Relaxed structures from a DFT study of F on S's site in CdS (P63mc)

They can include metastable forms and reference structures, such as a clean host or a free molecule. Learned potentials proposed many of the starting structures, and made any amorphous part.

A periodic cell (Cd24FS23, charge -1), relaxed in r2SCAN+rVV10:
48
Lattice="8.2872 0 -6.7361 -4.1436 7.1769 -6.7361 4.1436 7.1769 6.7361" pbc="T T T"
Cd 6.097 8.489 -10.177
S 4.112 4.761 -7.612
S 2.046 8.371 -7.551
S 6.109 8.391 -7.629
Cd 2.057 5.995 -6.754
Cd 8.222 9.537 -6.795
Cd 4.151 2.383 -6.729
Cd 6.152 5.995 -6.734
Cd -0.038 9.541 -6.703
Cd 4.053 9.608 -6.675
Cd 6.177 13.164 -6.646
S 4.226 2.354 -4.208
S 6.283 5.937 -4.204
S 2.057 5.975 -4.203
S -2.114 6.058 -4.238
S 0.03 9.561 -4.158
S 8.274 9.602 -4.238
S 4.187 9.641 -4.126
S 6.246 13.446 -4.126
Cd 8.102 4.073 -3.487
Cd 6.721 1.686 -3.419
Cd -0.053 4.777 -3.438
Cd 4.163 4.765 -3.425
Cd 10.265 8.221 -3.416
Cd 6.246 8.325 -3.373
Cd 2.109 8.377 -3.352
Cd 8.219 12.017 -3.43
Cd 4.211 12.105 -3.39
S 2.133 1.129 -0.981
S -0.065 4.8 -0.889
S 4.095 4.758 -0.853
S 8.329 4.78 -0.876
S 10.364 8.359 -0.857
S 2.032 8.3 -0.797
S 6.217 8.335 -0.821
S 4.137 11.92 -0.836
S -0.05 11.957 -0.83
Cd 0.057 2.369 -0.243
Cd 6.228 5.897 -0.062
Cd 4.118 9.52 -0.016
Cd 2.053 13.133 -0.049
Cd 2.022 5.893 0.082
F 1.086 2.573 1.693
S 6.16 5.926 2.495
S 4.072 9.506 2.542
S 1.833 5.795 2.601
Cd 6.259 8.36 3.213
Cd 4.034 4.803 3.344

A periodic cell (Cd24FS23, charge +1), relaxed in HSE06:
48
Lattice="8.2872 0 -6.7361 -4.1436 7.1769 -6.7361 4.1436 7.1769 6.7361" pbc="T T T"
Cd 6.159 8.42 -10.05
Cd 2.143 8.415 -10.046
S 4.117 4.784 -7.565
S 2.088 8.392 -7.539
S 6.17 8.375 -7.542
Cd 2.056 5.989 -6.722
Cd 6.165 5.975 -6.721
Cd 8.264 9.547 -6.724
Cd 6.228 13.115 -6.721
Cd 4.135 9.564 -6.634
S 4.26 2.429 -4.208
S 6.263 5.917 -4.189
S 2.067 6.022 -4.186
S -2.137 6.065 -4.204
S -0.076 9.584 -4.186
S 8.271 9.551 -4.188
S 6.272 13.236 -4.189
S 4.15 9.58 -4.116
F 8.295 2.402 -3.749
Cd 2.175 1.211 -3.42
Cd 4.13 4.82 -3.363
Cd -0.04 4.866 -3.415
Cd 8.29 11.937 -3.36
Cd 0.047 11.979 -3.359
Cd 8.295 4.714 -3.314
Cd 6.219 8.323 -3.338
Cd 2.031 8.416 -3.338
Cd 4.209 11.998 -3.338
S 10.307 8.325 -0.852
S 2.124 1.174 -0.845
S 8.292 4.747 -0.805
S -0.022 4.832 -0.84
S 4.151 4.79 -0.832
S 2.062 8.374 -0.798
S 6.201 8.366 -0.798
S -0.004 11.937 -0.829
S 4.14 11.953 -0.799
Cd -0.009 2.38 -0.598
Cd 4.16 2.422 0.017
Cd 2.089 5.976 -0.007
Cd 6.225 5.972 0.01
Cd 8.265 9.58 -0.007
Cd 2.053 13.128 -0.004
Cd 4.133 9.563 0.055
S 2.053 5.877 2.528
S 6.259 5.982 2.546
S 4.15 9.574 2.626
Cd 2.036 8.292 3.309

A periodic cell (Cd24FS23, net moment 1 μB), relaxed in HSE06:
48
Lattice="8.2872 0 -6.7361 -4.1436 7.1769 -6.7361 4.1436 7.1769 6.7361" pbc="T T T"
Cd 6.174 8.43 -10.162
S 4.128 4.778 -7.587
S 2.106 8.385 -7.632
S 6.184 8.397 -7.625
Cd 2.07 6 -6.751
Cd 6.194 5.999 -6.786
Cd -2.06 5.971 -6.733
Cd 4.138 9.569 -6.697
Cd 8.27 9.557 -6.749
Cd 8.286 2.38 -6.631
S 4.211 2.419 -4.197
F 8.37 2.436 -4.229
S -2.067 6.015 -4.192
S 2.056 6.008 -4.208
S 6.248 5.962 -4.243
S -0.022 9.602 -4.238
S 4.16 9.593 -4.176
S 8.316 9.559 -4.208
S 6.269 13.224 -4.237
Cd 6.349 1.279 -3.439
Cd 8.296 4.698 -3.432
Cd 4.144 4.829 -3.397
Cd 2.055 8.406 -3.378
Cd 6.242 8.358 -3.385
Cd 4.202 12.009 -3.38
Cd 8.297 11.959 -3.389
Cd 2.118 1.235 -3.343
Cd 0.003 4.784 -3.336
S 8.285 4.749 -0.889
S 4.146 4.8 -0.858
S 2.063 1.211 -0.788
S -0.003 4.754 -0.781
S 2.062 8.371 -0.84
S 6.213 8.368 -0.845
S 10.375 8.377 -0.791
S 0.017 11.954 -0.844
S 4.152 11.96 -0.841
Cd 4.178 2.403 -0.047
Cd 2.077 5.981 0
Cd 6.231 5.973 -0.021
Cd 10.352 5.951 -0.044
Cd 4.139 9.563 -0.001
Cd 8.274 9.567 -0.001
S 2.08 5.946 2.541
S 6.262 6.019 2.523
S 4.165 9.569 2.543
Cd 4.201 4.811 3.355
Cd 2.098 8.354 3.39

A periodic cell (Cd24FS23, charge -1), relaxed in HSE06:
48
Lattice="8.2872 0 -6.7361 -4.1436 7.1769 -6.7361 4.1436 7.1769 6.7361" pbc="T T T"
Cd 5.508 8.51 -10.188
Cd 2.652 8.473 -10.143
S 4.122 4.753 -7.577
S 6.157 8.397 -7.578
S 2.019 8.378 -7.525
Cd 6.17 6.016 -6.777
Cd 4.164 2.387 -6.667
Cd 2.068 5.996 -6.746
Cd 4.093 9.514 -6.667
Cd 8.241 9.532 -6.738
Cd 6.209 13.119 -6.716
Cd -0.041 9.532 -6.623
F 9.065 3.261 -4.885
S 6.24 5.94 -4.215
S -2.097 6.02 -4.201
S 2.131 5.963 -4.198
S 8.297 9.538 -4.184
S 6.198 13.152 -4.196
S 4.366 2.306 -4.15
S -0.229 9.476 -4.105
S 4.083 9.531 -4.129
Cd 2.215 1.173 -3.394
Cd 4.175 4.698 -3.353
Cd -0.005 4.837 -3.439
Cd 8.362 4.798 -3.425
Cd 6.206 8.344 -3.362
Cd 1.925 8.366 -3.363
Cd -0.01 11.883 -3.395
Cd 4.166 11.949 -3.352
Cd 8.28 11.958 -3.411
S 2.069 1.163 -0.855
S 8.296 4.726 -0.883
S -0.036 4.84 -0.899
S 4.119 4.747 -0.802
S 6.243 8.342 -0.81
S 2.057 8.36 -0.81
S 10.4 8.378 -0.779
S -0.01 11.93 -0.836
S 4.135 11.935 -0.807
Cd 0.043 2.448 -0.086
Cd 6.223 5.926 -0.022
Cd 2.042 5.952 0.027
Cd 4.145 9.532 0.003
Cd 2.047 13.128 0.019
S 6.217 5.934 2.525
S 4.242 9.573 2.548
S 2.139 6.071 2.558
Cd 2.14 8.44 3.407

A periodic cell (Cd24FS23, charge +1), relaxed in DD-RSH-CAM:
48
Lattice="8.2872 0 -6.7361 -4.1436 7.1769 -6.7361 4.1436 7.1769 6.7361" pbc="T T T"
Cd 6.159 8.42 -10.05
Cd 2.143 8.415 -10.046
S 4.117 4.784 -7.565
S 2.088 8.392 -7.539
S 6.17 8.375 -7.542
Cd 2.056 5.989 -6.722
Cd 6.165 5.975 -6.721
Cd 8.264 9.547 -6.724
Cd 6.228 13.115 -6.721
Cd 4.135 9.564 -6.634
S 4.26 2.429 -4.208
S 6.263 5.917 -4.189
S 2.067 6.022 -4.186
S -2.137 6.065 -4.204
S -0.076 9.584 -4.186
S 8.271 9.551 -4.188
S 6.272 13.236 -4.189
S 4.15 9.58 -4.116
F 8.295 2.402 -3.749
Cd 2.175 1.211 -3.42
Cd 4.13 4.82 -3.363
Cd -0.04 4.866 -3.415
Cd 8.29 11.937 -3.36
Cd 0.047 11.979 -3.359
Cd 8.295 4.714 -3.314
Cd 6.219 8.323 -3.338
Cd 2.031 8.416 -3.338
Cd 4.209 11.998 -3.338
S 10.307 8.325 -0.852
S 2.124 1.174 -0.845
S 8.292 4.747 -0.805
S -0.022 4.832 -0.84
S 4.151 4.79 -0.832
S 2.062 8.374 -0.798
S 6.201 8.366 -0.798
S -0.004 11.937 -0.829
S 4.14 11.953 -0.799
Cd -0.009 2.38 -0.598
Cd 4.16 2.422 0.017
Cd 2.089 5.976 -0.007
Cd 6.225 5.972 0.01
Cd 8.265 9.58 -0.007
Cd 2.053 13.128 -0.004
Cd 4.133 9.563 0.055
S 2.053 5.877 2.528
S 6.259 5.982 2.546
S 4.15 9.574 2.626
Cd 2.036 8.292 3.309

A periodic cell (Cd24FS23, net moment 1 μB), relaxed in DD-RSH-CAM:
48
Lattice="8.2872 0 -6.7361 -4.1436 7.1769 -6.7361 4.1436 7.1769 6.7361" pbc="T T T"
Cd 6.174 8.43 -10.162
S 4.128 4.778 -7.587
S 2.106 8.385 -7.632
S 6.184 8.397 -7.625
Cd 2.07 6 -6.751
Cd 6.194 5.999 -6.786
Cd -2.06 5.971 -6.733
Cd 4.138 9.569 -6.697
Cd 8.27 9.557 -6.749
Cd 8.286 2.38 -6.631
S 4.211 2.419 -4.197
F 8.37 2.436 -4.229
S -2.067 6.015 -4.192
S 2.056 6.008 -4.208
S 6.248 5.962 -4.243
S -0.022 9.602 -4.238
S 4.16 9.593 -4.176
S 8.316 9.559 -4.208
S 6.269 13.224 -4.237
Cd 6.349 1.279 -3.439
Cd 8.296 4.698 -3.432
Cd 4.144 4.829 -3.397
Cd 2.055 8.406 -3.378
Cd 6.242 8.358 -3.385
Cd 4.202 12.009 -3.38
Cd 8.297 11.959 -3.389
Cd 2.118 1.235 -3.343
Cd 0.003 4.784 -3.336
S 8.285 4.749 -0.889
S 4.146 4.8 -0.858
S 2.063 1.211 -0.788
S -0.003 4.754 -0.781
S 2.062 8.371 -0.84
S 6.213 8.368 -0.845
S 10.375 8.377 -0.791
S 0.017 11.954 -0.844
S 4.152 11.96 -0.841
Cd 4.178 2.403 -0.047
Cd 2.077 5.981 0
Cd 6.231 5.973 -0.021
Cd 10.352 5.951 -0.044
Cd 4.139 9.563 -0.001
Cd 8.274 9.567 -0.001
S 2.08 5.946 2.541
S 6.262 6.019 2.523
S 4.165 9.569 2.543
Cd 4.201 4.811 3.355
Cd 2.098 8.354 3.39

A periodic cell (Cd24FS23, charge -1), relaxed in DD-RSH-CAM:
48
Lattice="8.2872 0 -6.7361 -4.1436 7.1769 -6.7361 4.1436 7.1769 6.7361" pbc="T T T"
Cd 5.519 8.523 -10.198
Cd 2.639 8.476 -10.144
S 4.123 4.753 -7.578
S 6.156 8.398 -7.585
S 2.016 8.38 -7.526
Cd 6.171 6.017 -6.778
Cd 4.166 2.387 -6.668
Cd 2.068 5.996 -6.747
Cd 4.093 9.515 -6.669
Cd 8.241 9.531 -6.74
Cd 6.209 13.121 -6.718
Cd -0.045 9.533 -6.623
F 9.066 3.258 -4.884
S 4.361 2.307 -4.15
S 6.246 5.935 -4.215
S -2.097 6.029 -4.198
S 2.132 5.962 -4.199
S 8.297 9.537 -4.185
S 6.197 13.154 -4.195
S -0.227 9.475 -4.104
S 4.083 9.531 -4.128
Cd 2.213 1.171 -3.393
Cd 4.177 4.699 -3.352
Cd -0.006 4.839 -3.439
Cd 8.366 4.781 -3.434
Cd 6.206 8.341 -3.363
Cd 1.927 8.364 -3.362
Cd -0.013 11.884 -3.395
Cd 4.164 11.95 -3.351
Cd 8.28 11.959 -3.412
S 2.065 1.164 -0.853
S 8.298 4.725 -0.889
S -0.038 4.837 -0.898
S 4.119 4.747 -0.801
S 6.244 8.342 -0.81
S 2.057 8.356 -0.809
S 10.406 8.382 -0.775
S -0.01 11.931 -0.836
S 4.134 11.934 -0.805
Cd 0.048 2.451 -0.07
Cd 2.039 5.949 0.03
Cd 6.226 5.925 -0.023
Cd 4.145 9.531 0.003
Cd 2.046 13.13 0.02
S 6.215 5.932 2.524
S 4.243 9.575 2.55
S 2.135 6.07 2.561
Cd 2.141 8.44 3.409
